Relaxed structures: Al5P3As2

In Al5P3As2, one As atom in 6 (site 1 of 2) was replaced by Sn or Sb. All runs used one cell of 30 atoms, in which the atoms and the lattice relaxed.

Al5P3As2 (R3m), relaxed in r2SCAN (VASP):
{"group": "R3m", "cell": {"a": 3.927, "c": 48.081}, "sites": [["Al", "3a", 0, 0, 0], ["Al", "3a", 0, 0, 0.1993], ["Al", "3a", 0, 0, 0.4023], ["Al", "3a", 0, 0, 0.5978], ["Al", "3a", 0, 0, 0.8008], ["As", "3a", 0, 0, 0.3512], ["As", "3a", 0, 0, 0.949], ["P", "3a", 0, 0, 0.15], ["P", "3a", 0, 0, 0.5485], ["P", "3a", 0, 0, 0.7514]]}

Sn substituting for As (site 1 of 2) in Al5P3As2 (R3m), 1 in 6, spin-polarized, relaxed in r2SCAN (VASP):
30
Lattice="0.0147 -6.8272 0.0002 -5.9052 3.4263 0.0002 -1.9626 -1.1331 -16.2479" pbc="T T T"
Sn -3.896 -4.528 -13.852
As -5.903 -1.11 -13.779
As -1.954 -1.148 -13.779
Al -1.88 -5.755 -12.789
Al -3.951 -2.169 -12.789
Al -5.989 1.099 -12.768
P -1.926 -5.696 -10.422
P -3.922 -2.238 -10.422
P -5.905 1.148 -10.412
Al -5.877 -3.397 -9.652
Al -1.964 -3.413 -9.669
Al -3.922 0.018 -9.652
P -5.88 -3.402 -7.281
P -1.96 -3.41 -7.299
P -3.927 0.018 -7.281
Al -3.916 -4.54 -6.515
Al -5.899 -1.122 -6.53
Al -1.962 -1.138 -6.53
P -5.908 -1.118 -4.159
P -1.964 -1.148 -4.159
P -3.91 -4.536 -4.147
Al -1.955 -5.709 -3.396
Al -3.948 -2.257 -3.396
Al -5.888 1.158 -3.397
As -1.955 -5.721 -0.943
As -3.958 -2.25 -0.943
As -5.876 1.165 -0.943
Al -1.968 -3.415 -0.184
Al -3.937 0.007 -0.033
Al -0.004 -0.004 -0.033

Sn substituting for As (site 1 of 2) in Al5P3As2 (R3m), 1 in 6, spin-polarized, relaxed in PBEsol (VASP) (doubtful: it relaxed to a cell whose proportions differ from the given one's by over 8%):
30
Lattice="0.0081 -6.8204 -0.0006 -5.9026 3.4172 -0.0006 -1.9674 -1.1359 -16.247" pbc="T T T"
Sn -3.914 -4.535 -13.859
As -5.904 -1.121 -13.776
As -1.96 -1.144 -13.775
Al -1.891 -5.738 -12.779
Al -3.945 -2.181 -12.779
Al -5.977 1.099 -12.772
P -1.937 -5.693 -10.413
P -3.929 -2.243 -10.413
P -5.911 1.138 -10.41
Al -5.884 -3.405 -9.652
Al -1.97 -3.412 -9.666
Al -3.929 0.015 -9.651
P -5.886 -3.406 -7.28
P -1.967 -3.411 -7.298
P -3.93 0.013 -7.28
Al -3.922 -4.539 -6.516
Al -5.902 -1.127 -6.535
Al -1.965 -1.14 -6.534
P -1.967 -1.152 -4.163
P -5.913 -1.123 -4.164
P -3.915 -4.535 -4.149
Al -1.961 -5.708 -3.404
Al -3.953 -2.257 -3.404
Al -5.886 1.152 -3.404
As -1.961 -5.72 -0.949
As -3.964 -2.251 -0.949
As -5.874 1.159 -0.949
Al -1.971 -3.413 -0.189
Al -3.938 0.003 -0.027
Al -0.004 -0.004 -0.026

Sb substituting for As (site 1 of 2) in Al5P3As2 (R3m), 1 in 6, relaxed in r2SCAN (VASP):
30
Lattice="0.0004 -6.841 0.0001 -5.9243 3.4208 0.0001 -1.9744 -1.1399 -16.128" pbc="T T T"
Sb -3.949 -4.56 -13.67
As -5.924 -1.139 -13.668
As -1.974 -1.14 -13.668
Al -1.866 -5.764 -12.733
Al -3.95 -2.155 -12.733
Al -6.031 1.079 -12.732
P -1.959 -5.71 -10.365
P -3.95 -2.263 -10.365
P -5.938 1.133 -10.365
Al -5.919 -3.422 -9.61
Al -1.979 -3.423 -9.615
Al -3.949 0.005 -9.61
P -5.919 -3.423 -7.237
P -1.979 -3.423 -7.245
P -3.949 0.006 -7.237
Al -3.947 -4.559 -6.477
Al -5.926 -1.138 -6.49
Al -1.975 -1.143 -6.49
P -3.942 -4.556 -4.107
P -5.932 -1.136 -4.116
P -1.975 -1.149 -4.116
Al -1.973 -5.715 -3.362
Al -3.962 -2.272 -3.362
Al -5.914 1.147 -3.362
As -1.974 -5.727 -0.906
As -3.971 -2.266 -0.906
As -5.902 1.153 -0.906
Al -1.975 -3.421 -0.151
Al -5.924 -3.42 -0.012
Al -3.949 0.001 -0.012

Sb substituting for As (site 1 of 2) in Al5P3As2 (R3m), 1 in 6, relaxed in PBEsol (VASP) (doubtful: it relaxed to a cell whose proportions differ from the given one's by over 8%):
30
Lattice="0.0005 -6.8405 0.0001 -5.9238 3.4207 0.0001 -1.974 -1.1397 -16.1255" pbc="T T T"
Sb -3.948 -4.56 -13.667
As -5.924 -1.139 -13.667
As -1.974 -1.141 -13.667
Al -1.866 -5.763 -12.725
Al -3.949 -2.155 -12.725
Al -6.031 1.079 -12.724
P -1.96 -5.709 -10.357
P -3.949 -2.263 -10.357
P -5.936 1.133 -10.357
Al -5.918 -3.422 -9.607
Al -1.979 -3.423 -9.612
Al -3.948 0.006 -9.607
P -5.917 -3.422 -7.234
P -1.979 -3.423 -7.243
P -3.948 0.007 -7.234
Al -3.946 -4.558 -6.477
Al -5.926 -1.138 -6.492
Al -1.974 -1.143 -6.492
P -3.941 -4.555 -4.108
P -5.932 -1.135 -4.118
P -1.975 -1.15 -4.118
Al -1.973 -5.716 -3.368
Al -3.962 -2.271 -3.368
Al -5.913 1.147 -3.368
As -1.973 -5.727 -0.911
As -3.972 -2.266 -0.911
As -5.901 1.154 -0.911
Al -1.975 -3.42 -0.151
Al -5.923 -3.42 -0.011
Al -3.949 0.001 -0.011
